Tetragonal HfZr2Pt4Sb4 from first principles

The starting structure is a calculated one from the Open Quantum Materials Database.

Structure relaxed by HSE06 in the program VASP. Also run on that structure: HLE17 (VASP). Relaxed separately: r2SCAN (VASP) and the machine-learned potential PET-OMAD-S.

Computing times, on virtual CPUs of a shared Intel Xeon server
Method | k-points | One run
HSE06 (VASP) | 3×3×3 | not given
r2SCAN (VASP) | 6×6×6 | not given
GLLB-SC (GPAW) | 6×6×6 | 6.6 min on 2 CPUs
HLE17 (VASP) | 6×6×6 | not given
HSEsol (VASP) | 3×3×3 | not given
PET-OMAD-S | n/a | under 1 s on 1 CPU
One run is the wall time to compute the 11-atom cell from scratch, at fixed geometry with those k-points, plus any analysis of its bands, orbitals and charges, which differs between methods. Semilocal runs correct the energies, forces and stresses of HSE06 (VASP) for a coarse k-mesh, and a single run's time leaves them out.

Spin-orbit coupling is left out of the properties listed below, though the crystal holds Pt and Sb. HLE17 is the meta-GGA TPSS with its exchange raised by a quarter and its correlation halved, for band gaps. The HSE06 k-mesh is coarse, which can put its gap about 0.05 eV off.

{"space_group": "I-42m (No. 121)", "abc_angstrom": [6.337, 6.337, 12.484], "angles": [90, 90, 90], "sites": [["Zr", "4d", 0, 0.5, 0.25], ["Sb", "4c", 0, 0.5, 0], ["Sb", "4e", 0, 0, 0.2652], ["Hf", "2a", 0, 0, 0], ["Pt", "8i", 0.2647, 0.2647, 0.3707]]}

At 0 K, PET-OMAD-S finds no imaginary vibration at the zone centre.

Band gap (eV): HSE06 gives 1.34, r2SCAN gives 1.05, HLE17 gives 0.76
Formation energy (eV/atom): HSE06 gives −1.111, r2SCAN gives −1.017, PET-OMAD-S gives −0.857
Volume per atom (Å³): HSE06 gives 22.79, r2SCAN gives 23.08, PET-OMAD-S gives 22.73
Bulk modulus (GPa): PET-OMAD-S gives 114
Harmonic-mean electron mass (m_e): r2SCAN gives 0.291, HLE17 gives 0.293
Harmonic-mean hole mass (m_e): HLE17 gives 0.56

In HSE06 the gap is indirect.